Relaxed structures: TaNbP2

The amount of As in TaNbP2 was varied, by putting it in place of one P atom in cells of 32, 16 and 8 atoms. In each cell the atoms and the lattice relaxed.

TaNbP2 (Imm2), relaxed in PBE:
{"group": "Imm2", "cell": {"a": 3.324, "b": 6.679, "c": 5.759}, "sites": [["Nb", "2a", 0, 0, 0.001], ["P", "4d", 0, 0.2493, 0.6667], ["Ta", "2b", 0, 0.5, 0.999]]}

As substituting for P in TaNbP2 (Imm2), 6.25% As, relaxed in PBE:
32
Lattice="6.6597 -0.0006 5.7685 6.6597 0.0006 -5.7685 0 6.6974 5.7679" pbc="T T T"
Ta 4.996 0.005 -2.893
P 6.664 1.669 -1.918
Ta 6.662 3.351 -0.005
As 1.665 1.678 0.963
P 4.998 1.68 0.955
P 8.325 1.679 0.964
P 11.651 1.68 0.955
P 4.995 5.019 0.967
P 8.325 5.026 0.962
Ta 4.993 0.004 2.876
Ta 8.325 0 2.878
Nb 4.993 3.344 2.887
Nb 8.325 3.349 2.89
Nb 11.657 3.344 2.887
Nb 1.665 3.372 2.923
Ta 8.325 6.672 2.912
P 6.657 1.669 3.845
P 9.993 1.669 3.845
P 3.338 5.03 3.842
P 6.651 5.026 3.842
P 9.999 5.026 3.842
P 3.326 1.669 3.851
Ta 6.63 3.371 5.746
Ta 10.019 3.371 5.746
Ta 3.328 3.351 5.763
Nb 3.358 6.676 5.758
Nb 6.661 6.695 5.775
Nb 9.988 6.695 5.775
Nb 13.292 6.676 5.758
P 4.994 5.018 6.735
P 8.325 5.009 6.73
P 6.652 5.03 9.61

As substituting for P in TaNbP2 (Imm2), 12.5% As, relaxed in PBE:
16
Lattice="6.6732 0 0 -3.3366 -0.0011 5.7815 3.3366 -6.7132 0.0013" pbc="T T T"
As 5.005 -5.031 0.962
P 8.341 -5.03 0.959
P 1.668 -1.667 0.971
P 5.005 -1.7 0.97
Ta 8.341 -6.709 2.883
Nb 1.668 -3.362 2.895
Nb 5.005 -3.337 2.927
Ta 1.668 -0.022 2.917
P -0.001 -1.674 3.848
P 3.337 -1.674 3.848
P 3.34 -5.041 3.86
P 6.67 -5.041 3.86
Ta -0.03 -3.332 5.761
Ta 3.367 -3.332 5.761
Nb 0.029 -0.025 5.774
Nb 3.308 -0.025 5.774

As substituting for P in TaNbP2 (Imm2), 25% As, relaxed in PBE:
8
Lattice="1.6732 3.3774 -2.8998 -1.6731 3.3752 2.8973 6.6983 0.0001 0.0033" pbc="T T T"
Nb 5.049 3.377 -2.876
Ta 3.378 3.376 0.01
Ta 6.672 3.413 -0.019
Nb 6.674 6.718 -0.008
As 1.66 1.692 0.958
P 5.035 1.693 0.953
P 1.683 5.057 0.97
P 5.016 5.059 0.984
